Relaxed structures: Pt2GaSb

In Pt2GaSb, every Pt atom was replaced by Pd or Au. Each began in the structure of Pt2GaSb, and the atoms and the lattice relaxed within its symmetry.

Au2GaSb (Pmn21), held on the lattice of Pt2GaSb, relaxed in PBEsol (VASP):
{"group": "Pmn2_1", "cell": {"a": 3.824, "b": 6.006, "c": 6.157}, "sites": [["Au", "2a", 0, 0.2467, 0.6705], ["Au", "2a", 0, 0.8081, 0.8304], ["Ga", "2a", 0, 0.9068, 0.4107], ["Sb", "2a", 0, 0.4255, 0.0884]]}
